Relaxed structures: NbSe2

Shear strain was applied to NbSe2 between [0001] and [11-20]. The strain is the decrease of the right angle between them, in hundredths of a radian. Only the atoms relaxed in the strained cells.

NbSe2 (P-3m1), relaxed in r2SCAN+D3(BJ) (VASP):
{"group": "P-3m1", "cell": {"a": 3.48, "c": 6.232}, "sites": [["Nb", "1a", 0, 0, 0], ["Se", "2d", "1/3", "2/3", 0.2642]]}

NbSe2 (P-3m1), +1.5% shear strain between [0001] and [11-20], relaxed in r2SCAN+D3(BJ) (VASP):
{"group": "P-1", "cell": {"a": 3.48, "b": 3.48, "c": 6.228, "alpha": 90.43, "beta": 90.43, "gamma": 120.0}, "sites": [["Nb", "1a", 0, 0, 0], ["Se", "2i", 0.3399, 0.6732, 0.2644]]}

NbSe2 (P-3m1), +1.5% shear strain between [0001] and [11-20], relaxed in rev-vdW-DF2 (VASP):
{"group": "P-1", "cell": {"a": 3.457, "b": 3.457, "c": 6.239, "alpha": 90.44, "beta": 90.42, "gamma": 119.99}, "sites": [["Nb", "1a", 0, 0, 0], ["Se", "2i", 0.3399, 0.6733, 0.2693]]}

NbSe2 (P-3m1), +3% shear strain between [0001] and [11-20], relaxed in r2SCAN+D3(BJ) (VASP):
{"group": "P-1", "cell": {"a": 3.48, "b": 3.481, "c": 6.228, "alpha": 90.86, "beta": 90.86, "gamma": 119.99}, "sites": [["Nb", "1a", 0, 0, 0], ["Se", "2i", 0.3465, 0.6797, 0.2644]]}

NbSe2 (P-3m1), +3% shear strain between [0001] and [11-20], relaxed in rev-vdW-DF2 (VASP):
{"group": "P-1", "cell": {"a": 3.457, "b": 3.457, "c": 6.24, "alpha": 90.87, "beta": 90.85, "gamma": 119.98}, "sites": [["Nb", "1a", 0, 0, 0], ["Se", "2i", 0.3467, 0.6799, 0.2692]]}

NbSe2 (P-3m1), +4.5% shear strain between [0001] and [11-20], relaxed in r2SCAN+D3(BJ) (VASP):
{"group": "P-1", "cell": {"a": 3.481, "b": 3.481, "c": 6.229, "alpha": 91.29, "beta": 91.29, "gamma": 119.99}, "sites": [["Nb", "1a", 0, 0, 0], ["Se", "2i", 0.3532, 0.6862, 0.2643]]}

NbSe2 (P-3m1), +4.5% shear strain between [0001] and [11-20], relaxed in rev-vdW-DF2 (VASP):
{"group": "P-1", "cell": {"a": 3.457, "b": 3.458, "c": 6.241, "alpha": 91.3, "beta": 91.28, "gamma": 119.98}, "sites": [["Nb", "1a", 0, 0, 0], ["Se", "2i", 0.3535, 0.6865, 0.2692]]}
